Computed properties of Ir3Co8Pd3 (P3m1)

This crystal was derived from Ir3Co8Ni3 (P3m1; itself made from Co by substitution) by replacing Ni by Pd.

PBE: plane-wave DFT (VASP), gave the structure
MACE-MPA-0: machine-learned potential, relaxed for itself

Computing times, on virtual CPUs of a shared server
Method | k-points | One run
PBE (VASP) | 15×15×1 | 3.6 min on 16 CPUs
MACE-MPA-0 | n/a | under 1 s on 1 CPU
One run is the wall time to compute the 14-atom cell from scratch, at fixed geometry with those k-points, plus any analysis of its bands, orbitals and charges, which differs between methods.

The density of states is a broadened average over interpolated bands, and can be 20% or more from the value at the Fermi level itself. The spins were started parallel, and another order may lie lower.

Formation energy (eV/atom): PBE gives 0.075, MACE-MPA-0 gives 0.080
Spin moment per atom (μB): PBE gives 1.18
Volume per atom (Å³): PBE gives 12.93, MACE-MPA-0 gives 12.88
Bulk modulus (GPa): MACE-MPA-0 gives 214
Density of states within 0.4 eV of E_F (states/eV per atom): PBE gives 1.16

It has no band gap in PBE, and the states at the Fermi level are mainly Co d and Ir d.

At 0 K, MACE-MPA-0 finds no imaginary vibration at the zone centre. In PBE it is unstable against its elements.

The crystal is trigonal (P3m1). Its primitive cell in POSCAR format:
Ir3Co8Pd3
1.0
2.6645 0 0
-1.3322 2.3075 0
0 0 29.4343
Co Pd Ir
8 3 3
Direct
0.6667 0.3333 0.1132
0.3333 0.6667 0.1766
0.3333 0.6667 0.324
0.3333 0.6667 0.467
0.6667 0.3333 0.5327
0.3333 0.6667 0.5983
0.6667 0.3333 0.8235
0.6667 0.3333 0.9658
0.3333 0.6667 0.0394
0.6667 0.3333 0.2504
0.3333 0.6667 0.7506
0.6667 0.3333 0.3951
0.6667 0.3333 0.6687
0.3333 0.6667 0.8946